Relaxed structures: Pb2Ga2Te5

Biaxial strain was applied to Pb2Ga2Te5 in the (11-20) plane. Positive strain is tensile. Indices refer to the conventional cell of the ordered crystal (P-3m1). The atoms and the rest of the lattice relaxed, so that the only stress is the imposed one.

Pb2Ga2Te5 (P-3m1), unstable to distortion according to a learned potential, relaxed in rev-vdW-DF2 (VASP):
{"group": "P-3m1", "cell": {"a": 4.298, "c": 16.842}, "sites": [["Ga", "2c", 0, 0, 0.3479], ["Pb", "2d", "1/3", "2/3", 0.8789], ["Te", "1a", 0, 0, 0], ["Te", "2d", "1/3", "2/3", 0.2421], ["Te", "2d", "1/3", "2/3", 0.5703]]}

Pb2Ga2Te5 (P-3m1), -1% biaxial strain in the (11-20) plane, relaxed in rev-vdW-DF2 (VASP):
{"group": "C2/m", "cell": {"a": 7.369, "b": 4.37, "c": 16.68, "beta": 90.0}, "sites": [["Ga", "4i", 0.002, 0, 0.6514], ["Pb", "4i", 0.1642, 0.5, 0.8787], ["Te", "2a", 0, 0, 0], ["Te", "4i", 0.164, 0.5, 0.5693], ["Te", "4i", 0.176, 0.5, 0.2426]]}

Pb2Ga2Te5 (P-3m1), -2% biaxial strain in the (11-20) plane, relaxed in rev-vdW-DF2 (VASP):
{"group": "C2/m", "cell": {"a": 7.295, "b": 4.44, "c": 16.512, "beta": 90.0}, "sites": [["Ga", "4i", 0.002, 0, 0.6507], ["Pb", "4i", 0.1622, 0.5, 0.8787], ["Te", "2a", 0, 0, 0], ["Te", "4i", 0.1608, 0.5, 0.5686], ["Te", "4i", 0.1832, 0.5, 0.2428]]}

Pb2Ga2Te5 (P-3m1), -3% biaxial strain in the (11-20) plane, relaxed in rev-vdW-DF2 (VASP):
{"group": "C2/m", "cell": {"a": 7.22, "b": 4.505, "c": 16.343, "beta": 90.0}, "sites": [["Ga", "4i", 0.0021, 0, 0.6501], ["Pb", "4i", 0.1605, 0.5, 0.8787], ["Te", "2a", 0, 0, 0], ["Te", "4i", 0.1586, 0.5, 0.5684], ["Te", "4i", 0.188, 0.5, 0.2427]]}

Pb2Ga2Te5 (P-3m1), -3% biaxial strain in the (11-20) plane, other dimensions held, relaxed in rev-vdW-DF2 (VASP):
{"group": "C2/m", "cell": {"a": 7.22, "b": 4.298, "c": 16.343, "beta": 90.0}, "sites": [["Ga", "4i", 0.0006, 0, 0.6514], ["Pb", "4i", 0.1641, 0.5, 0.8783], ["Te", "2a", 0, 0, 0], ["Te", "4i", 0.1632, 0.5, 0.5678], ["Te", "4i", 0.1754, 0.5, 0.2444]]}
